Relaxed structures: MgVRuCo

One point defect at a time was put into MgVRuCo: Mg vacancy; Ru-on-Mg antisite. The perfect cell has 32 atoms. Its lattice was held, and the atoms relaxed.

MgVRuCo (F-43m), relaxed in r2SCAN:
{"group": "F-43m", "cell": {"a": 5.911}, "sites": [["Co", "4d", 0.25, 0.25, 0.75], ["Mg", "4a", 0, 0, 0], ["Ru", "4c", 0.25, 0.25, 0.25], ["V", "4b", 0, 0, 0.5]]}

MgVRuCo (F-43m), relaxed in PBEsol:
{"group": "F-43m", "cell": {"a": 5.887}, "sites": [["Co", "4d", 0.25, 0.25, 0.75], ["Mg", "4a", 0, 0, 0], ["Ru", "4c", 0.25, 0.25, 0.25], ["V", "4b", 0, 0, 0.5]]}

A neutral Mg vacancy in MgVRuCo (F-43m), 32-atom cell, relaxed in r2SCAN:
{"group": "F-43m", "cell": {"a": 11.822}, "sites": [["Co", "16e", 0.1215, 0.1215, 0.1215], ["Co", "16e", 0.1255, 0.1255, 0.6255], ["Mg", "4b", 0, 0, 0.5], ["Mg", "24g", 0.0012, 0.25, 0.75], ["Ru", "16e", 0.1196, 0.1196, 0.8804], ["Ru", "16e", 0.1254, 0.1254, 0.3746], ["V", "4c", 0.25, 0.25, 0.25], ["V", "4d", 0.25, 0.25, 0.75], ["V", "24f", 0, 0, 0.2468]]}

A neutral Mg vacancy in MgVRuCo (F-43m), 32-atom cell, relaxed in PBEsol:
{"group": "F-43m", "cell": {"a": 11.775}, "sites": [["Co", "16e", 0.1211, 0.1211, 0.1211], ["Co", "16e", 0.1257, 0.1257, 0.6257], ["Mg", "4b", 0, 0, 0.5], ["Mg", "24g", 0.0015, 0.25, 0.75], ["Ru", "16e", 0.1188, 0.1188, 0.8812], ["Ru", "16e", 0.1255, 0.1255, 0.3745], ["V", "4c", 0.25, 0.25, 0.25], ["V", "4d", 0.25, 0.25, 0.75], ["V", "24f", 0, 0, 0.2471]]}

A neutral Ru-on-Mg antisite in MgVRuCo (F-43m), 32-atom cell, spin-polarized, relaxed in r2SCAN:
{"group": "F-43m", "cell": {"a": 11.822}, "sites": [["Co", "16e", 0.123, 0.123, 0.123], ["Co", "16e", 0.1262, 0.1262, 0.6262], ["Mg", "4b", 0, 0, 0.5], ["Mg", "24g", 0.0001, 0.25, 0.75], ["Ru", "4a", 0, 0, 0], ["Ru", "16e", 0.1241, 0.1241, 0.8759], ["Ru", "16e", 0.125, 0.125, 0.375], ["V", "4c", 0.25, 0.25, 0.25], ["V", "4d", 0.25, 0.25, 0.75], ["V", "24f", 0, 0, 0.2521]]}

A neutral Ru-on-Mg antisite in MgVRuCo (F-43m), 32-atom cell, spin-polarized, relaxed in PBEsol:
{"group": "F-43m", "cell": {"a": 11.775}, "sites": [["Co", "16e", 0.1252, 0.1252, 0.1252], ["Co", "16e", 0.1264, 0.1264, 0.6264], ["Mg", "4b", 0, 0, 0.5], ["Mg", "24g", 0.0003, 0.25, 0.25], ["Ru", "4a", 0, 0, 0], ["Ru", "16e", 0.1252, 0.1252, 0.3748], ["Ru", "16e", 0.1256, 0.1256, 0.8744], ["V", "4c", 0.25, 0.25, 0.25], ["V", "4d", 0.25, 0.25, 0.75], ["V", "24f", 0, 0, 0.2463]]}
